Pt3Zn2Ni (C2/m)

This crystal was derived from PtZn (P4/mmm) by replacing 33.3% of the Zn by Ni in an ordered pattern.

VASP relaxed the cell in PBE, with PBE PAW potentials (Ni, Zn, Pt), a 450 eV cutoff, Gaussian smearing of 0.1 eV. A copy was also relaxed with the machine-learned potential MACE-MPA-0.

Computing times, on virtual CPUs of a shared server
Method | k-points | One run
PBE (VASP) | 9×9×7 | 3.3 min on 2 CPUs
MACE-MPA-0 | n/a | under 1 s on 1 CPU
One run is the wall time to compute the 6-atom cell from scratch, at fixed geometry with those k-points, plus any analysis of its bands, orbitals and charges, which differs between methods.

The density of states is a broadened average over interpolated bands, and can be 20% or more from the value at the Fermi level itself. Bulk Pt3Zn2Ni was computed with parallel spins. At its relaxed geometry under PBE, the lower of two antiparallel starts ends within 15 meV per magnetic atom, so the true order is left open.

The crystal is monoclinic, C2/m (No. 12), with a = 8.175 Å, b = 3.972 Å, c = 5.376 Å, β = 102.6°. Its sites are Ni 2d (0, 1/2, 1/2); Zn 4i (0.162, 0, 0.825); Pt 4i (0.169, 0, 0.335), 2b (0, 1/2, 0).

At 0 K, MACE-MPA-0 finds no imaginary vibration in a supercell of 48 atoms. Its PBE energy of mixing from PtZn and PtNi in the P4/mmm structure is +5 meV/atom.

Property | PBE | MACE-MPA-0
Formation energy (eV/atom) | −0.396 | −0.403
Spin moment per atom (μB) | 0.11 | n/a
Volume per atom (Å³) | 14.20 | 14.17
Bulk modulus (GPa) | n/a | 184
Density of states within 0.4 eV of E_F (states/eV per atom) | 0.66 | n/a

It has no band gap in PBE, and the states at the Fermi level are mainly Ni d and Pt d.